Trigonal TlCrS2O8 from first principles

The starting structure is Materials Project mp-1208041.

Method
VASP relaxed the atoms and the lattice in PBE+U, with PBE PAW potentials (O, S, Cr_pv, Tl_d), a 520 eV cutoff, Gaussian smearing of 0.05 eV, U = 3.7 eV on Cr d and 5×3×3 k-points along the computed cell's own vectors. r2SCAN was run once at that geometry, with no U, from the same starting spins. Its potential for Cr has the 3p shell in the core. The spins are collinear and spin–orbit coupling is left out, so no moment has an orbital part. An atom's moment is the part within a sphere round it, so the atoms' moments needn't add up to the cell's. In a test, such moments on V to Ni lay typically 0.2 to 0.4 μB from measured ordered moments. In a test, a search of spin orders like the one below ended with antiparallel spins for three in four known antiferromagnets, and with parallel ones for seven in eight ferromagnets.

Computing times, on virtual CPUs of a shared Intel Xeon server
Method | k-points | Work | Runs | Total CPU time
PBE+U (VASP) | 5×3×3 | 1 cell of 24 atoms, relaxed | 9 | 2.4 h
r2SCAN (VASP) | 5×3×3 | 1 cell of 24 atoms, fixed geometry | 1 | 58 min
A total includes any relaxation, mostly from another method's geometry, and further runs for band edges, spin states, other properties or references, whose cells and meshes can differ.

A machine-learned potential finds that the relaxed structure, once disturbed, distorts and gains about 37 meV per atom or more. The relaxed crystal lies within 0.1 Å of the higher symmetry P-3m1. In a test of crystals so near a higher symmetry, about one in twenty had stopped over 1 meV per atom short of its minimum. The PBE+U formation energy is against the pure elements, each relaxed by the same method but with no U on Cr. It includes the fitted corrections of Wang et al. (2021) that the Materials Project uses: −0.687 eV for each O and −1.999 eV for each Cr. In a test on known compounds, such values lay typically 0.05 eV per atom from measured enthalpies, and over 0.18 in one case of ten. It doesn't show whether the crystal is stable against other compounds.

Structure
The crystal is trigonal (P321). Its 24-atom cell in fractional coordinates:
a, b, c = 5.15, 8.312, 8.92 Å; α, β, γ = 90°, 90°, 90°
O 0.0053 0.8515 0.8245
O 0.7606 0.8515 0.5904
O 0.734 0.1485 0.9149
O 0.234 0.8515 0.5851
O 0.5053 0.1485 0.6755
O 0.2606 0.1485 0.9096
O 0 0.6175 0.6667
O 0.5 0.3825 0.8333
O 0.5053 0.8515 0.3245
O 0.2606 0.8515 0.0904
O 0.234 0.1485 0.4149
O 0.734 0.8515 0.0851
O 0.0053 0.1485 0.1755
O 0.7606 0.1485 0.4096
O 0.5 0.6175 0.1667
O 0 0.3825 0.3333
S 0 0.7934 0.6667
S 0.5 0.2066 0.8333
S 0.5 0.7934 0.1667
S 0 0.2066 0.3333
Cr 0 0 0
Cr 0.5 0 0.5
Tl 0 0.5 0
Tl 0.5 0.5 0.5

Spin moments in μB, in the same order of atoms:
PBE+U: 0.00 0.00 0.00 0.00 0.00 0.00 0.00 0.00 0.00 0.00 0.00 0.00 0.00 0.00 0.00 0.00 0.00 0.00 0.00 0.00 2.87 −2.87 0.00 0.00
r2SCAN: 0.00 −0.01 0.01 −0.01 0.00 0.01 0.00 0.00 0.00 0.01 −0.01 0.01 0.00 −0.01 0.00 0.00 0.00 0.00 0.00 0.00 2.81 −2.81 0.00 0.00

Results
Net spin moment of the 24-atom cell: PBE+U gives 0.00 μB, r2SCAN gives 0.00 μB
Formation energy: PBE+U gives −1.912 eV/atom
Volume: PBE+U gives 15.91 Å³ per atom

In PBE+U the state given has antiparallel spins that cancel, and a gap at the computed k-points. Its spins started with sizes of 4 μB on Cr. The cell was doubled to hold this order. The crystal was first relaxed from a start with parallel spins, and two other patterns of signs were then tried at that geometry. The lower lay 9 meV per atom of Cr below the first state, so it was relaxed in its turn and is the one given. The first had parallel spins, with a net moment of 6.00 μB for this cell. So small a difference leaves the true order open. The relaxation kept the symmetry of the atoms and their starting spins. Any distortions of under 0.02 Å were then averaged out.